Orthorhombic CaO3 from first principles

This crystal was built from SrS3 (Aea2) by replacing Sr by Ca, then replacing S by O.

Our DFT code relaxed the cell in r2SCAN, with our DFT code's soft PAW datasets, plane waves to 500 eV, Gaussian smearing of 0.02 eV. That geometry also served for the hybrid HSE06 (VASP). A copy was also relaxed with PBEsol (our DFT code) and the machine-learned potential MACE-MPA-0.

Computing times, on virtual CPUs of a shared AMD EPYC server
Method | k-points | One run
r2SCAN (our DFT code) | 5×6×6 | 34 s on 1 CPU
r2SCAN (VASP) | 5×6×6 | not given
PBEsol (our DFT code) | 5×6×6 | 27 s on 1 CPU
r2SCAN+D3(BJ) (GPAW) | 5×6×6 | not given
mTASK (VASP) | 5×6×6 | not given
ωB97X (VASP) | 3×4×4 | not given
HSE06 (VASP) | 3×4×4 | not given
MACE-MPA-0 | n/a | under 1 s on 1 CPU
One run is the wall time to compute the 8-atom cell from scratch, at fixed geometry with those k-points, plus any analysis of its bands, orbitals and charges, which differs between methods.

The crystal is orthorhombic, Aea2 (No. 41), with a = 5.656 Å, b = 6.080 Å, c = 5.607 Å. Its sites are O 4a (0, 0, 0.477), 8b (0.368, 0.147, 0.131); Ca 4a (0, 0, 0.009).

At 0 K, PBEsol finds no imaginary vibration at the zone centre.

Band gap (eV): r2SCAN gives 3.01, HSE06 gives 4.69, PBEsol gives 2.36
Formation energy (eV/atom): r2SCAN gives −1.540, PBEsol gives −1.499, MACE-MPA-0 gives −1.609
Volume per atom (Å³): r2SCAN gives 12.05, PBEsol gives 11.92, MACE-MPA-0 gives 12.54
Mean static permittivity: PBEsol gives 9.6
Bulk modulus (GPa): PBEsol gives 78, MACE-MPA-0 gives 80
Harmonic-mean electron mass (m_e): r2SCAN gives 1.410, PBEsol gives 1.405
Harmonic-mean hole mass (m_e): r2SCAN gives 1.98, PBEsol gives 1.93

In r2SCAN the gap is direct; the valence edge is mainly O p; the conduction edge is mainly O p and Ca d. ωB97X typically makes a semiconductor's gap 4.2 eV too wide. The hybrid ωB97X in the program VASP disagrees on the band gap, giving 10.11 eV. mTASK in the program VASP disagrees on the harmonic-mean electron mass, giving 1.766 m_e.